Relaxed structures: RbZnInAs2

In RbZnInAs2, one Zn atom in 6 was replaced by Cu, Ga or Cd. All runs used one cell of 30 atoms, in which the atoms and the lattice relaxed.

RbZnInAs2 (C2/m), relaxed in r2SCAN:
{"group": "C2/m", "cell": {"a": 13.773, "b": 4.301, "c": 9.983, "beta": 98.46}, "sites": [["As", "4i", 0.1254, 0, 0.8104], ["As", "4i", 0.1368, 0.5, 0.4429], ["In", "4i", 0.0453, 0.5, 0.6857], ["Rb", "4i", 0.1601, 0, 0.1669], ["Zn", "4i", 0.1755, 0, 0.5746]]}

RbZnInAs2 (C2/m), relaxed in r2SCAN+D4:
{"group": "C2/m", "cell": {"a": 13.685, "b": 4.284, "c": 9.934, "beta": 98.36}, "sites": [["As", "4i", 0.1258, 0, 0.8125], ["As", "4i", 0.1367, 0.5, 0.4427], ["In", "4i", 0.0456, 0.5, 0.687], ["Rb", "4i", 0.1595, 0, 0.1668], ["Zn", "4i", 0.1755, 0, 0.5752]]}

Cu substituting for Zn in RbZnInAs2 (C2/m), 1 in 6, relaxed in r2SCAN:
30
Lattice="6.8624 6.3461 0.0115 -6.8624 6.3461 -0.0115 -1.4977 0 9.964" pbc="T T T"
Rb 1.935 4.217 1.617
Rb 1.935 8.475 1.617
Rb -4.928 6.346 1.662
As -2.003 4.238 1.882
As 4.867 6.346 1.888
As -2.003 8.454 1.882
In -1.07 2.125 3.138
In -1.07 10.568 3.138
In -1.115 6.346 3.191
Zn -3.079 4.239 4.201
Zn 3.82 6.346 4.198
Zn -3.079 8.453 4.201
As 1.233 2.045 4.436
As 1.244 6.346 4.384
As 1.233 10.647 4.436
As -2.685 2.113 5.539
As -2.685 10.579 5.539
As -2.788 6.346 5.566
Zn 1.592 4.219 5.75
Cu -5.54 6.346 5.84
Zn 1.592 8.474 5.75
In -0.361 2.067 6.823
In -0.427 6.346 6.754
In -0.361 10.625 6.823
As 0.533 4.24 8.043
As 0.533 8.452 8.043
As -6.38 6.346 8.188
Rb -3.435 4.244 8.298
Rb 3.46 6.346 8.336
Rb -3.435 8.448 8.298

Cu substituting for Zn in RbZnInAs2 (C2/m), 1 in 6, relaxed in PBEsol:
30
Lattice="6.778 6.2994 -0.0107 -6.778 6.2994 0.0107 -1.5114 0 9.8866" pbc="T T T"
Rb 1.903 4.185 1.63
Rb 1.903 8.414 1.63
Rb -4.869 6.299 1.693
As -1.982 4.2 1.816
As 4.794 6.299 1.807
As -1.982 8.399 1.816
In -1.051 2.105 3.101
In -1.109 6.299 3.138
In -1.051 10.494 3.101
Zn -3.019 4.198 4.13
Zn 3.782 6.299 4.114
Zn -3.019 8.401 4.13
As 1.232 2.015 4.419
As 1.223 6.299 4.361
As 1.232 10.584 4.419
As -2.691 2.094 5.492
As -2.839 6.299 5.512
As -2.691 10.505 5.492
Zn 1.519 4.184 5.728
Zn 1.519 8.415 5.728
Cu -5.455 6.299 5.864
In -0.477 6.299 6.711
In -0.384 2.044 6.793
In -0.384 10.555 6.793
As 0.494 4.214 8.022
As 0.494 8.385 8.022
Rb -3.418 4.204 8.21
As -6.306 6.299 8.193
Rb 3.378 6.299 8.224
Rb -3.418 8.395 8.21

Cu substituting for Zn in RbZnInAs2 (C2/m), 1 in 6, relaxed in HSE06:
30
Lattice="6.9066 6.3831 0.0126 -6.9066 6.3831 -0.0126 -1.5058 0 9.9811" pbc="T T T"
Rb 1.951 4.244 1.608
Rb 1.951 8.523 1.608
Rb -4.965 6.383 1.667
As -2.012 4.261 1.904
As 4.91 6.383 1.916
As -2.012 8.505 1.904
In -1.084 2.139 3.162
In -1.131 6.383 3.204
In -1.084 10.627 3.162
Zn -3.113 4.261 4.221
Zn 3.836 6.383 4.223
Zn -3.113 8.506 4.221
As 1.224 2.069 4.437
As 1.236 6.383 4.374
As 1.224 10.697 4.437
As -2.684 2.126 5.56
As -2.78 6.383 5.579
As -2.684 10.64 5.56
Zn 1.611 4.25 5.738
Zn 1.611 8.516 5.738
Cu -5.524 6.383 5.848
In -0.347 2.079 6.818
In -0.419 6.383 6.753
In -0.347 10.687 6.818
As 0.531 4.267 8.035
As 0.531 8.499 8.035
As -6.453 6.383 8.191
Rb -3.473 4.273 8.316
Rb -3.473 8.493 8.316
Rb 3.493 6.383 8.364

Ga substituting for Zn in RbZnInAs2 (C2/m), 1 in 6, relaxed in r2SCAN:
30
Lattice="6.8891 6.5704 0.0078 -6.8891 6.5704 -0.0078 -1.509 0 9.8219" pbc="T T T"
Rb -4.881 6.57 1.593
Rb 1.977 4.385 1.677
Rb 1.977 8.756 1.677
As -1.972 4.367 1.872
As 4.874 6.57 1.878
As -1.972 8.773 1.872
In -1.071 6.57 3.036
In -1.099 2.167 3.074
In -1.099 10.973 3.074
Zn -3.012 4.366 4.18
Zn 3.828 6.57 4.207
Zn -3.012 8.775 4.18
As 1.243 2.19 4.348
As 1.243 10.951 4.348
As 1.207 6.57 4.396
As -2.746 6.57 5.446
As -2.768 2.189 5.467
As -2.768 10.952 5.467
Ga -5.304 6.57 5.561
Zn 1.538 4.384 5.682
Zn 1.538 8.757 5.682
In -0.459 2.241 6.744
In -0.459 10.899 6.744
In -0.427 6.57 6.78
As -6.375 6.57 7.831
As 0.462 4.379 7.983
As 0.462 8.762 7.983
Rb -3.473 4.366 8.185
Rb 3.386 6.57 8.177
Rb -3.473 8.775 8.185

Ga substituting for Zn in RbZnInAs2 (C2/m), 1 in 6, relaxed in PBEsol:
30
Lattice="6.8303 6.5284 -0.0112 -6.8303 6.5284 0.0112 -1.5231 0 9.7272" pbc="T T T"
Rb -4.836 6.528 1.623
Rb 1.964 4.359 1.688
Rb 1.964 8.698 1.688
As -1.966 4.341 1.815
As 4.822 6.528 1.801
As -1.966 8.716 1.815
In -1.093 2.155 3.03
In -1.06 6.528 2.992
In -1.093 10.902 3.03
Zn -2.974 4.342 4.123
Zn 3.809 6.528 4.128
Zn -2.974 8.715 4.123
As 1.241 2.188 4.304
As 1.241 10.869 4.304
As 1.207 6.528 4.357
As -2.784 2.176 5.41
As -2.74 6.528 5.391
As -2.784 10.881 5.41
Ga -5.293 6.528 5.54
Zn 1.478 4.357 5.649
Zn 1.478 8.7 5.649
In -0.482 2.227 6.689
In -0.443 6.528 6.739
In -0.482 10.83 6.689
As -6.344 6.528 7.814
As 0.44 4.348 7.95
As 0.44 8.709 7.95
Rb -3.473 4.339 8.078
Rb 3.33 6.528 8.051
Rb -3.473 8.718 8.078

Ga substituting for Zn in RbZnInAs2 (C2/m), 1 in 6, relaxed in HSE06:
30
Lattice="6.9415 6.5795 0.0016 -6.9415 6.5795 -0.0016 -1.5293 0 9.8545" pbc="T T T"
Rb -4.913 6.579 1.603
Rb 1.999 4.391 1.666
Rb 1.999 8.768 1.666
As -1.972 4.375 1.893
As 4.937 6.579 1.889
As -1.972 8.784 1.893
In -1.112 2.173 3.112
In -1.085 6.579 3.077
In -1.112 10.986 3.112
Zn -3.057 4.374 4.201
Zn 3.843 6.579 4.216
Zn -3.057 8.785 4.201
As 1.234 2.199 4.367
As 1.207 6.579 4.4
As 1.234 10.96 4.367
As -2.777 2.191 5.487
As -2.769 6.579 5.47
As -2.777 10.968 5.487
Ga -5.348 6.579 5.585
Zn 1.551 4.395 5.684
Zn 1.551 8.764 5.684
In -0.456 2.239 6.746
In -0.456 10.92 6.746
In -0.433 6.579 6.774
As -6.448 6.579 7.861
As 0.443 4.388 7.988
As 0.443 8.771 7.988
Rb -3.513 4.369 8.222
Rb 3.39 6.579 8.208
Rb -3.513 8.789 8.222

Cd substituting for Zn in RbZnInAs2 (C2/m), 1 in 6, relaxed in r2SCAN:
30
Lattice="6.923 6.4884 0.0106 -6.923 6.4884 -0.0106 -1.5124 0 9.8998" pbc="T T T"
Rb 1.986 4.347 1.632
Rb 1.986 8.63 1.632
Rb -4.979 6.488 1.703
As -2.04 4.343 1.878
As 4.918 6.488 1.905
As -2.04 8.634 1.878
In -1.122 2.185 3.103
In -1.083 6.488 3.106
In -1.122 10.792 3.103
Zn -3.079 4.327 4.206
Zn 3.854 6.488 4.22
Zn -3.079 8.65 4.206
As 1.21 2.292 4.338
As 1.21 10.684 4.338
As 1.251 6.488 4.371
As -2.734 2.172 5.507
As -2.64 6.488 5.494
As -2.734 10.804 5.507
Zn 1.568 4.366 5.689
Cd -5.385 6.488 5.671
Zn 1.568 8.611 5.689
In -0.427 2.181 6.803
In -0.357 6.488 6.798
In -0.427 10.795 6.803
As 0.54 4.323 8.018
As 0.54 8.653 8.018
As -6.569 6.488 8.124
Rb -3.486 4.334 8.249
Rb -3.486 8.643 8.249
Rb 3.473 6.488 8.26

Cd substituting for Zn in RbZnInAs2 (C2/m), 1 in 6, relaxed in PBEsol:
30
Lattice="6.8488 6.4469 -0.0068 -6.8488 6.4469 0.0068 -1.5209 0 9.8088" pbc="T T T"
Rb 1.964 4.32 1.646
Rb 1.964 8.574 1.646
Rb -4.93 6.447 1.735
As -2.029 4.317 1.815
As 4.857 6.447 1.822
As -2.029 8.577 1.815
In -1.113 2.171 3.054
In -1.074 6.447 3.061
In -1.113 10.723 3.054
Zn -3.034 4.303 4.143
Zn 3.829 6.447 4.14
Zn -3.034 8.591 4.143
As 1.206 2.28 4.301
As 1.245 6.447 4.336
As 1.206 10.614 4.301
As -2.644 6.447 5.441
As -2.737 2.16 5.45
As -2.737 10.734 5.45
Zn 1.514 4.339 5.666
Cd -5.374 6.447 5.651
Zn 1.514 8.554 5.666
In -0.445 2.169 6.76
In -0.376 6.447 6.757
In -0.445 10.725 6.76
As 0.521 4.296 7.993
As 0.521 8.598 7.993
Rb -3.474 4.307 8.144
As -6.514 6.447 8.107
Rb 3.421 6.447 8.137
Rb -3.474 8.587 8.144

Cd substituting for Zn in RbZnInAs2 (C2/m), 1 in 6, relaxed in r2SCAN+D4:
30
Lattice="6.8795 6.4645 0.0142 -6.8795 6.4645 -0.0142 -1.4977 0 9.8549" pbc="T T T"
Rb 1.967 4.332 1.624
Rb 1.967 8.597 1.624
Rb -4.95 6.465 1.695
As -2.028 4.327 1.848
As -2.028 8.602 1.848
As 4.886 6.465 1.879
In -1.113 2.177 3.075
In -1.074 6.465 3.079
In -1.113 10.752 3.075
Zn -3.057 4.311 4.178
Zn 3.835 6.465 4.197
Zn -3.057 8.618 4.178
As 1.206 2.285 4.318
As 1.206 10.644 4.318
As 1.248 6.465 4.35
As -2.714 2.164 5.482
As -2.621 6.465 5.468
As -2.714 10.765 5.482
Cd -5.355 6.465 5.648
Zn 1.562 4.35 5.673
Zn 1.562 8.579 5.673
In -0.421 2.174 6.787
In -0.351 6.465 6.778
In -0.421 10.755 6.787
As 0.543 4.308 8.003
As 0.543 8.621 8.003
As -6.522 6.465 8.105
Rb -3.454 4.32 8.211
Rb 3.458 6.465 8.228
Rb -3.454 8.609 8.211

Cd substituting for Zn in RbZnInAs2 (C2/m), 1 in 6, relaxed in HSE06:
30
Lattice="6.9756 6.5014 0.0163 -6.9756 6.5014 -0.0163 -1.5157 0 9.9276" pbc="T T T"
Rb 2.008 4.352 1.628
Rb 2.008 8.65 1.628
Rb -5.01 6.501 1.68
As -2.043 4.351 1.901
As 4.963 6.501 1.933
As -2.043 8.652 1.901
In -1.135 2.187 3.127
In -1.096 6.501 3.129
In -1.135 10.816 3.127
Zn -3.106 4.338 4.229
Zn 3.874 6.501 4.25
Zn -3.106 8.665 4.229
As 1.208 2.287 4.342
As 1.208 10.715 4.342
As 1.244 6.501 4.376
As -2.738 2.178 5.531
As -2.646 6.501 5.523
As -2.738 10.825 5.531
Zn 1.592 4.37 5.695
Cd -5.399 6.501 5.671
Zn 1.592 8.633 5.695
In -0.417 2.185 6.802
In -0.35 6.501 6.805
In -0.417 10.818 6.802
As 0.537 4.331 8.026
As 0.537 8.672 8.026
As -6.615 6.501 8.109
Rb -3.512 4.338 8.287
Rb 3.508 6.501 8.301
Rb -3.512 8.665 8.287
